Relaxed structures: CaSn4Se6

Films of CaSn4Se6 were cut with (010) or (100) faces. Each has the bulk's composition, and bare surfaces. Indices refer to the conventional cell of the ordered crystal (Cmm2). The in-plane lattice was held at the bulk's, and all atoms relaxed.

The (010) surface of CaSn4Se6 (Cmm2), 8.8 Å film, relaxed in PBEsol:
11
Lattice="5.8097 0 0 0 5.7752 0 0 0 19.2696" pbc="T T F"
Se 0.06 3.062 6.437
Se 2.964 0.204 6.675
Sn 2.964 3.008 6.962
Sn 0.06 5.73 7.024
Ca 2.964 0.304 9.635
Se 0.06 0.57 9.635
Se 2.964 3.214 9.635
Sn 0.06 5.73 12.246
Sn 2.964 3.008 12.307
Se 2.964 0.204 12.594
Se 0.06 3.062 12.833

The (100) surface of CaSn4Se6 (Cmm2), 8.7 Å film, relaxed in PBEsol:
33
Lattice="5.7752 0 0 0 17.5539 0 0 0 18.7786" pbc="T T F"
Se 3.081 8.845 6.015
Se 0.199 0.068 6.423
Se 3.078 3.277 6.492
Se 0.194 5.969 6.51
Se 0.194 11.721 6.51
Se 3.078 14.414 6.492
Sn 0.185 2.727 6.558
Sn 3.078 6.034 6.643
Ca 0.193 8.845 6.553
Sn 3.078 11.656 6.643
Sn 0.185 14.963 6.558
Ca 0.193 0.068 9.389
Se 3.081 0.068 9.389
Sn 3.077 2.84 9.389
Se 0.19 3.064 9.389
Se 3.08 5.873 9.389
Sn 0.192 6.131 9.389
Se 0.191 8.845 9.389
Sn 0.192 11.559 9.389
Se 3.08 11.817 9.389
Se 0.19 14.626 9.389
Sn 3.077 14.85 9.389
Sn 3.078 6.034 12.135
Sn 3.078 11.656 12.135
Sn 0.185 2.727 12.221
Ca 0.193 8.845 12.226
Sn 0.185 14.963 12.221
Se 3.078 3.277 12.286
Se 0.194 5.969 12.269
Se 0.194 11.721 12.269
Se 3.078 14.414 12.286
Se 0.199 0.068 12.356
Se 3.081 8.845 12.763
